Monoclinic ZrPtS4 from first principles

This crystal was built from ZrPtS4 (P2/m; itself made from PtTe2 by substitution) by rearranging the Zr and Pt atoms into a pattern of space group C2/m.

Structure relaxed by PBE+D3(BJ) in our DFT code. Also run on that structure: the hybrid HSE06@PBE (GPAW).

Computing times, on virtual CPUs of a shared Intel Xeon (Granite Rapids) server
Method | k-points | One run
PBE+D3(BJ) (our DFT code) | 3×3×3 | 2.3 min on 1 CPU
r2SCAN+SOC (our DFT code) | 3×3×3 | 9.6 min on 4 CPUs
HSE06@PBE (GPAW) | 2×2×2 | not given
One run is the wall time to compute the 24-atom cell from scratch, at fixed geometry with those k-points, plus any analysis of its bands, orbitals and charges, which differs between methods.

A machine-learned potential finds that this structure, once disturbed, distorts and gains at least 5 meV per atom. Spin-orbit coupling is left out of the properties listed below, though the crystal holds Pt. The formation energy's elemental references include the S8 molecule.

Property | Method and value
Band gap (eV) | PBE+D3(BJ) gives 0.75, HSE06@PBE gives 1.61
Formation energy (eV/atom) | PBE+D3(BJ) gives −0.987
Volume per atom (Å³) | PBE+D3(BJ) gives 20.30
Bulk modulus (GPa) | PBE+D3(BJ) gives 37

In PBE+D3(BJ) the gap is indirect; the valence edge is mainly S p; the conduction edge is mainly S p, Zr d and Pt d. The machine-learned potential PET-OMAD-S+D3(BJ) disagrees on the volume per atom, giving 18.73 Å³. The tight-binding model GFN1-xTB has no result, as it relaxes the crystal to another structure.

At 0 K, PBE+D3(BJ) finds it unstable, with imaginary vibration at the zone centre (down to 91i cm⁻¹). In PBE+D3(BJ) another ordering, of space group P-1, lies 19 meV/atom lower.

Monoclinic, C2/m (No. 12), with a = 11.422 Å, b = 13.892 Å, c = 8.324 Å, β = 132.5°
S 8j (0.2028, 0.1197, 2/3), 8j (0.2807, 0.1169, 0.316), 4i (0.0215, 0, 0.829), 8j (0.4529, 0.2539, 0.169), 4i (0.4638, 0, 0.183)
Zr 4g (0, 0.3737, 0), 4f (1/4, 1/4, 1/2)
Pt 4g (0, 0.1272, 0), 4i (0.2518, 0, 0.502)